Relaxed structures: In2AlP3

Biaxial strain was applied to In2AlP3 in the (11-20) plane. Positive strain is tensile. Indices refer to the conventional cell of the ordered crystal (P3m1). On the cubic axes of the simpler crystal in which Al and In aren't told apart, (11-20) is of the type {110}. The atoms and the rest of the lattice relaxed, so that the only stress is the imposed one.

In2AlP3 (P3m1), relaxed in PBE (VASP):
{"group": "P3m1", "cell": {"a": 4.103, "c": 10.068}, "sites": [["Al", "1b", "1/3", "2/3", 0.3333], ["In", "1a", 0, 0, 0.0061], ["In", "1c", "2/3", "1/3", 0.6594], ["P", "1a", 0, 0, 0.7513], ["P", "1b", "1/3", "2/3", 0.0976], ["P", "1c", "2/3", "1/3", 0.4024]]}

In2AlP3 (P3m1), -1% biaxial strain in the (11-20) plane, relaxed in PBE (VASP):
{"group": "Cm", "cell": {"a": 7.035, "b": 4.131, "c": 9.968, "beta": 90.0}, "sites": [["Al", "2a", 0.3334, 0, 0.3339], ["In", "2a", 0.1656, 0.5, 0.6597], ["In", "2a", 0.4983, 0.5, 0.0065], ["P", "2a", 0.001, 0, 0.7508], ["P", "2a", 0.1679, 0.5, 0.4018], ["P", "2a", 0.3338, 0, 0.0973]]}

In2AlP3 (P3m1), +1% biaxial strain in the (11-20) plane, relaxed in PBE (VASP):
{"group": "Cm", "cell": {"a": 7.178, "b": 4.078, "c": 10.169, "beta": 90.0}, "sites": [["Al", "2a", 0.1667, 0.5, 0.6673], ["In", "2a", 0.3324, 0, 0.3409], ["In", "2a", 0.4986, 0.5, 0.9943], ["P", "2a", 0.0009, 0, 0.2483], ["P", "2a", 0.1672, 0.5, 0.902], ["P", "2a", 0.3342, 0, 0.5971]]}

In2AlP3 (P3m1), +2% biaxial strain in the (11-20) plane, relaxed in PBE (VASP):
{"group": "Cm", "cell": {"a": 7.249, "b": 4.054, "c": 10.27, "beta": 90.0}, "sites": [["Al", "2a", 0.1668, 0.5, 0.6679], ["In", "2a", 0.3315, 0, 0.3411], ["In", "2a", 0.4975, 0.5, 0.9946], ["P", "2a", 0.0016, 0, 0.248], ["P", "2a", 0.1677, 0.5, 0.9018], ["P", "2a", 0.3349, 0, 0.5967]]}

In2AlP3 (P3m1), +2% biaxial strain in the (11-20) plane, other dimensions held, relaxed in PBE (VASP):
{"group": "Cm", "cell": {"a": 7.249, "b": 4.103, "c": 10.27, "beta": 90.0}, "sites": [["Al", "2a", 0.1667, 0.5, 0.6678], ["In", "2a", 0.3322, 0, 0.3407], ["In", "2a", 0.4985, 0.5, 0.9942], ["P", "2a", 0.001, 0, 0.2483], ["P", "2a", 0.1673, 0.5, 0.9022], ["P", "2a", 0.3342, 0, 0.5969]]}
